Computed properties of Pb6MoW3O18 (R3)

This crystal was derived from Ba3W2O9 (R-3c) by replacing 25% of the W by Mo in an ordered pattern, then replacing Ba by Pb.

Method
Structure relaxed by r2SCAN in the program VASP. Also run on that structure: the hybrid HSE06 (VASP). Relaxed separately: PBEsol (VASP).

Computing times, on virtual CPUs of a shared AMD EPYC server
Method | k-points | One run
r2SCAN (VASP) | 3×3×3 | not given
r2SCAN (GPAW) | 3×3×3 | 78 min on 8 CPUs
PBEsol (VASP) | 3×3×3 | not given
MS0 (VASP) | 3×3×3 | not given
mBJ (VASP) | 3×3×3 | not given
DSH (VASP) | 2×2×2 | not given
HSE06 (VASP) | 2×2×2 | not given
HSE06+BSE (VASP) | 3×3×3 | not given
One run is the wall time to compute the 28-atom cell from scratch, at fixed geometry with those k-points, plus any analysis of its bands, orbitals and charges, which differs between methods. One run of DSH (VASP) leaves out the run for its permittivity. The time of a method with +BSE in its name includes its semilocal bands and screening, but not the run whose gap it borrows.

Spin-orbit coupling is left out of the properties listed below, though the crystal holds Pb and W.

Structure
data_Pb6MoW3O18
_symmetry_space_group_name_H-M 'R3'
_symmetry_Int_Tables_number 146
_cell_length_a 10.119
_cell_length_b 10.119
_cell_length_c 14.548
_cell_angle_alpha 90
_cell_angle_beta 90
_cell_angle_gamma 120
loop_
_atom_site_label
_atom_site_fract_x
_atom_site_fract_y
_atom_site_fract_z
O1 0.1613 0.1194 0.2396
O2 0.5481 0.1724 0.0735
O3 0.0291 0.1727 0.0816
O4 0.4981 0.315 0.2315
O5 0.0175 0.1681 0.3972
O6 0.1432 0.1745 0.5818
Pb1 0.3463 0.0387 0.2892
Pb2 0.0167 0.6432 0.1244
Mo1 0 0 0.1331
W1 0 0 0.8381
W2 0 0 0.3359
W3 0 0 0.6364

Properties
Property | r2SCAN | HSE06 | PBEsol
Band gap (eV) | 2.96 | 3.79 | 2.52
Formation energy (eV/atom) | −1.903 | n/a | −1.784
Volume per atom (Å³) | 15.36 | n/a | 15.60
Harmonic-mean electron mass (m_e) | n/a | n/a | 1.159

In r2SCAN the gap is nearly direct; the valence edge is mainly O p. The machine-learned potential MACE-MPA-0 disagrees on the volume per atom, giving 17.65 Å³. Excitons were added by the Bethe-Salpeter equation (HSE06+BSE, in VASP), on r2SCAN bands moved rigidly to the gap of HSE06. In tests, such excitons' binding energies lay 10 to 90% above those of published calculations. The ions are held still. In a polar crystal their screening weakens the real binding, at times severalfold if it is well under 1 eV. The equation's k-mesh and limited bands can put its refractive index 5% off, or 10% near the absorption edge. HSE06's gap is often 1 to 3 eV too narrow in a wide-gap crystal, and about 1 eV in a thin film, which puts the excitons too low by as much, and an index up to 15% too high. In HSE06+BSE, the lowest direct exciton's binding energy is 0.81 eV and the mean refractive index at 589 nm is 2.45. The binding energy counts from the smallest direct gap, and that exciton is dark or weak.

Stability
At 0 K, the machine-learned potential MACE-MPA-0 finds no imaginary vibration at the zone centre.